Relaxed structures: CuAlF6

Films of CuAlF6 with (11-20) faces were cut to different thicknesses. Each has the bulk's composition, and bare surfaces. The in-plane lattice was held at the bulk's, and all atoms relaxed.

The (11-20) surface of CuAlF6 (R-3), 4.8 Å film, spin-polarized, relaxed in r2SCAN (VASP):
16
Lattice="6.9806 -0.0139 0 -0.4131 5.0666 0 0 0 17.2735" pbc="T T F"
F 0.18 3.173 5.946
F 2.944 1.146 6.56
F 4.918 2.671 6.862
Al 6.704 2.524 7.407
Cu 3.227 2.551 7.516
F 6.498 0.906 7.892
F 1.488 2.566 8.043
F 3.544 4.125 8.42
F 6.307 3.454 8.853
F 1.382 5.027 9.231
F 3.767 1.606 9.382
Cu -0.357 5.041 9.758
Al 3.147 5.055 9.867
F 4.933 4.908 10.412
F 0.34 1.38 10.714
F 2.69 4.42 11.327

The (11-20) surface of CuAlF6 (R-3), 4.8 Å film, spin-polarized, relaxed in PBEsol (GPAW):
16
Lattice="7.0441 0.0004 0 -0.4063 5.1064 0 0 0 17.2735" pbc="T T F"
F 0.134 3.222 5.901
F 2.995 1.222 6.51
F 4.963 2.745 6.83
Al 6.779 2.558 7.384
Cu 3.269 2.623 7.485
F 6.579 0.925 7.835
F 1.521 2.621 8.007
F 3.586 4.192 8.406
F 6.37 3.468 8.868
F 1.391 5.039 9.266
F 3.784 1.629 9.438
Cu -0.357 5.036 9.789
Al 3.178 5.102 9.89
F 4.994 4.915 10.444
F 0.324 1.331 10.763
F 2.779 4.438 11.373

The (11-20) surface of CuAlF6 (R-3), 7.3 Å film, spin-polarized, relaxed in r2SCAN (VASP):
24
Lattice="6.9806 -0.0139 0 -0.4131 5.0666 0 0 0 19.691" pbc="T T F"
F 0.211 2.84 5.918
F 2.852 1.201 6.513
F 4.972 2.566 6.893
Al 6.715 2.49 7.47
Cu 3.221 2.572 7.508
F 1.46 2.65 8.078
F 6.513 0.903 8.21
F 3.545 4.21 8.28
F 6.265 3.473 8.865
F 3.883 1.526 9.11
F 1.768 0.112 9.238
Cu 0 0 9.846
Al 3.49 -0.007 9.846
F 4.799 4.94 10.453
F 2.685 3.526 10.581
F 0.302 1.58 10.826
F 3.023 0.843 11.411
F 0.054 4.15 11.481
F 5.107 2.403 11.613
Cu 3.347 2.481 12.183
Al -0.147 2.563 12.222
F 1.595 2.486 12.798
F 3.715 3.852 13.178
F 6.357 2.213 13.773

The (11-20) surface of CuAlF6 (R-3), 7.3 Å film, spin-polarized, relaxed in PBEsol (GPAW):
24
Lattice="7.0441 0.0004 0 -0.4063 5.1064 0 0 0 19.691" pbc="T T F"
F 0.104 2.874 5.84
F 2.88 1.266 6.468
F 4.966 2.648 6.811
Al 6.75 2.522 7.431
Cu 3.24 2.647 7.454
F 1.481 2.741 7.989
F 6.586 0.914 8.093
F 3.574 4.267 8.236
F 6.326 3.488 8.843
F 3.918 1.542 9.099
F 1.783 0.139 9.252
Cu 0 0 9.846
Al 3.522 0 9.846
F 4.855 4.968 10.439
F 2.72 3.565 10.592
F 0.312 1.619 10.848
F 3.064 0.84 11.455
F 0.052 4.193 11.598
F 5.157 2.366 11.702
Cu 3.398 2.46 12.237
Al -0.112 2.585 12.26
F 1.672 2.459 12.88
F 3.758 3.841 13.223
F 6.534 2.233 13.851

The (11-20) surface of CuAlF6 (R-3), 9.7 Å film, spin-polarized, relaxed in r2SCAN (VASP):
32
Lattice="6.9806 -0.0139 0 -0.4131 5.0666 0 0 0 22.1085" pbc="T T F"
F 0.207 2.926 5.943
F 2.844 1.201 6.496
F 4.957 2.562 6.884
Al 6.707 2.506 7.476
Cu 3.217 2.555 7.514
F 1.465 2.624 8.095
F 6.527 0.912 8.183
F 3.551 4.157 8.371
F 6.248 3.511 8.837
F 3.867 1.525 9.125
F 1.807 0.035 9.281
Cu 0.017 0.027 9.843
Al 3.521 -0.003 9.883
F 4.816 5 10.474
F 0.278 1.686 10.681
F 2.755 3.492 10.74
F 3.006 0.84 11.427
F 0.116 4.101 11.369
F 5.036 2.579 11.635
Al 6.744 2.516 12.225
Cu 3.266 2.5 12.265
F 1.476 2.491 12.827
F 6.397 0.987 12.983
F 3.604 4.069 13.272
F 6.3 3.422 13.737
F 3.738 1.601 13.925
F 1.406 4.969 14.014
Al 3.557 0.006 14.632
Cu -0.346 5.038 14.595
F 4.894 5.017 15.224
F 0.44 1.325 15.612
F 2.663 4.667 16.166

The (11-20) surface of CuAlF6 (R-3), 9.7 Å film, spin-polarized, relaxed in PBEsol (GPAW):
32
Lattice="7.0441 0.0004 0 -0.4063 5.1064 0 0 0 22.1085" pbc="T T F"
F 0.11 2.875 5.835
F 2.87 1.296 6.395
F 4.965 2.635 6.792
Al 6.747 2.534 7.425
Cu 3.234 2.639 7.43
F 1.475 2.712 7.985
F 6.588 0.926 8.115
F 3.589 4.205 8.32
F 6.296 3.538 8.799
F 3.899 1.529 9.081
F 1.822 0.046 9.246
Cu 0.013 0.023 9.828
Al 3.546 0.014 9.875
F 4.865 5.04 10.462
F 0.285 1.71 10.667
F 2.78 3.532 10.725
F 3.034 0.843 11.442
F 0.132 4.128 11.384
F 5.092 2.62 11.646
Al 6.817 2.54 12.233
Cu 3.306 2.531 12.281
F 1.497 2.508 12.862
F 6.464 1.025 13.027
F 3.661 4.122 13.31
F 6.368 3.456 13.789
F 3.775 1.627 13.993
F 1.437 4.948 14.123
Al 3.616 0.02 14.684
Cu -0.321 5.021 14.679
F 4.991 5.025 15.316
F 0.449 1.258 15.714
F 2.803 4.785 16.273
